Relaxed structures: Ni4Au3

Films of Ni4Au3 with (100) faces were cut to different thicknesses. Each has the bulk's composition, and bare surfaces. The in-plane lattice was held at the bulk's, and all atoms relaxed.

The (100) surface of Ni4Au3 (I4/mmm), 4.1 Å film, spin-polarized, relaxed in PBEsol:
21
Lattice="24.2639 0 0 0 2.7665 0 0 0 15.7665" pbc="T T F"
Au 12.132 1.383 6.055
Au 5.239 1.383 6.442
Au 19.025 1.383 6.442
Ni 9.355 1.383 6.743
Ni 14.909 1.383 6.743
Ni 1.987 1.383 6.765
Ni 22.277 1.383 6.765
Au 0 0 7.883
Ni 3.565 0 7.883
Au 7.392 0 7.883
Ni 10.892 0 7.883
Ni 13.372 0 7.883
Au 16.872 0 7.883
Ni 20.699 0 7.883
Ni 1.987 1.383 9.001
Ni 9.355 1.383 9.023
Ni 14.909 1.383 9.023
Ni 22.277 1.383 9.001
Au 5.239 1.383 9.324
Au 19.025 1.383 9.324
Au 12.132 1.383 9.711

The (100) surface of Ni4Au3 (I4/mmm), 5.5 Å film, spin-polarized, relaxed in PBEsol:
28
Lattice="24.2639 0 0 0 2.7665 0 0 0 17.1498" pbc="T T F"
Au 12.132 1.383 6.178
Ni 9.55 1.383 6.399
Ni 14.714 1.383 6.399
Au 7.369 0 6.831
Au 16.895 0 6.831
Ni 2.215 1.383 6.98
Ni 22.049 1.383 6.98
Au 4.949 1.383 7.092
Au 19.315 1.383 7.092
Au 0 0 7.287
Ni 10.788 0 7.959
Ni 13.476 0 7.959
Ni 3.302 0 8.532
Ni 20.961 0 8.532
Ni 8.83 1.383 8.618
Ni 15.434 1.383 8.618
Ni 1.344 1.383 9.19
Ni 22.92 1.383 9.19
Au 12.132 1.383 9.863
Au 7.183 0 10.058
Au 17.081 0 10.058
Ni 9.917 0 10.17
Ni 14.347 0 10.17
Au 4.763 1.383 10.319
Au 19.501 1.383 10.319
Ni 2.582 0 10.751
Ni 21.682 0 10.751
Au 0 0 10.972

The (100) surface of Ni4Au3 (I4/mmm), 6.9 Å film, spin-polarized, relaxed in PBEsol:
35
Lattice="24.2639 0 0 0 2.7665 0 0 0 18.5331" pbc="T T F"
Au 4.95 1.383 6.452
Ni 9.367 1.383 6.472
Au 12.132 1.383 6.469
Ni 14.897 1.383 6.472
Au 19.314 1.383 6.452
Ni 2.069 1.383 6.912
Ni 22.195 1.383 6.912
Au 7.361 0 7.377
Au 16.903 0 7.377
Au 0 0 7.755
Ni 10.313 0 8.035
Ni 13.951 0 8.035
Ni 3.538 0 8.093
Ni 20.726 0 8.093
Ni 1.86 1.383 9.267
Au 5.598 1.383 9.267
Ni 8.724 1.383 9.267
Au 12.132 1.383 9.267
Ni 15.539 1.383 9.267
Au 18.666 1.383 9.267
Ni 22.404 1.383 9.267
Ni 3.538 0 10.44
Ni 20.726 0 10.44
Ni 10.313 0 10.498
Ni 13.951 0 10.498
Au 0 0 10.778
Au 7.361 0 11.156
Au 16.903 0 11.156
Ni 2.069 1.383 11.621
Ni 22.195 1.383 11.621
Au 4.95 1.383 12.081
Ni 9.367 1.383 12.061
Au 12.132 1.383 12.064
Ni 14.897 1.383 12.061
Au 19.314 1.383 12.081
